IrBiS (Pmn21)

IrBiS was modelled from IrSbS (Pmn21; itself made from CoSbS by substitution) by replacing Sb by P, then replacing P by Bi.

The geometry is from LDA (VASP, 450 eV cutoff) under symmetry constraints. Values from the machine-learned potential PET-MAD-S 1.6 follow a separate relaxation.

Computing times, on virtual CPUs of a shared server
Method | k-points | One run
LDA (VASP) | 10×8×6 | 3.7 min on 1 CPU
r2SCAN+rVV10 (VASP) | 10×8×6 | 5.3 min on 2 CPUs
PET-MAD-S 1.6 | n/a | under 1 s on 1 CPU
One run is the wall time to compute the 6-atom cell from scratch, at fixed geometry with those k-points, plus any analysis of its bands, orbitals and charges, which differs between methods.

The formation energy's elemental references include the S8 molecule.

The crystal is orthorhombic (Pmn21). Its primitive cell in extended XYZ format, in Å:
6
Lattice="3.8973 0 0 0 5.0105 0 0 0 6.1141" pbc="T T T"
S 1.949 2.724 0.822
S 0 2.287 3.879
Bi 0 0.162 2.289
Bi 1.949 4.849 5.346
Ir 0 1.463 6.108
Ir 1.949 3.548 3.051

Method | Formation energy (eV/atom) | Volume per atom (Å³) | Bulk modulus (GPa)
LDA | −0.315 | 19.90 | n/a
PET-MAD-S 1.6 | −0.314 | 20.61 | 128

It has no band gap in LDA.

At 0 K, PET-MAD-S 1.6 finds no imaginary vibration in a supercell of 48 atoms.